Relaxed structures: CdZnSb4

Films of CdZnSb4 with (110) faces were cut to different thicknesses. Each has the bulk's composition, and bare surfaces. Indices refer to the conventional cell of the ordered crystal (F222). On the tetragonal axes of the simpler crystal in which Zn and Cd aren't told apart, (110) is of the type {112}. The in-plane lattice was held at the bulk's, and all atoms relaxed.

The (110) surface of CdZnSb4 (F222), 4.6 Å film, relaxed in PBE:
12
Lattice="12.3495 0 0 0 6.4777 0 0 0 17.3567" pbc="T T F"
Sb 11.659 3.966 7.043
Sb 11.643 1.122 7.129
Cd 4.805 5.023 7.753
Sb 7.156 3.213 7.928
Zn 9.089 1.184 8.026
Sb 1.96 4.578 7.967
Zn 2.914 2.431 9.331
Sb 0.981 0.402 9.429
Sb 8.134 5.515 9.39
Cd 10.98 5.07 9.604
Sb 5.468 2.494 10.228
Sb 5.485 6.127 10.313

The (110) surface of CdZnSb4 (F222), 6.9 Å film, relaxed in PBE:
18
Lattice="12.3495 0 0 0 6.4777 0 0 0 19.6526" pbc="T T F"
Sb 10.865 4.447 6.297
Sb 1.388 4.567 6.529
Sb 10.66 0.705 7.203
Sb 0.937 0.345 8.314
Zn 2.231 2.84 8.387
Sb 9.275 3.691 8.695
Cd 6.666 2.695 9.312
Sb 4.078 5.943 9.389
Zn 9.741 1.331 9.826
Cd 12.293 4.57 9.826
Sb 4.078 3.196 10.264
Cd 6.666 6.444 10.341
Sb 9.275 5.448 10.957
Sb 0.937 2.317 11.339
Zn 2.231 6.299 11.265
Sb 10.66 1.957 12.45
Sb 1.388 4.572 13.124
Sb 10.865 4.692 13.356

The (110) surface of CdZnSb4 (F222), 9.2 Å film, relaxed in PBE:
24
Lattice="12.3495 0 0 0 6.4777 0 0 0 21.9485" pbc="T T F"
Sb 0.765 4.543 6.457
Sb 9.78 0.754 7.516
Zn 2.091 2.723 7.797
Sb 1.91 0.041 8.184
Cd 7.153 6.264 8.179
Sb 10.99 4.835 8.481
Sb 8.337 3.555 9.016
Sb 4.431 3.123 9.267
Sb 4.482 5.971 9.445
Zn 9.393 1.268 10.16
Cd 0.476 5.639 10.62
Sb 1.94 2.68 10.739
Sb 8.114 5.505 11.21
Cd 6.651 2.546 11.328
Zn 3.218 0.439 11.788
Sb 10.657 2.215 12.504
Sb 10.605 5.062 12.681
Sb 2.163 4.63 12.932
Sb 4.815 3.35 13.467
Sb 8.085 1.667 13.764
Cd 0.978 1.921 13.769
Zn 8.266 5.462 14.152
Sb 3.605 0.953 14.432
Sb 6.94 3.642 15.492
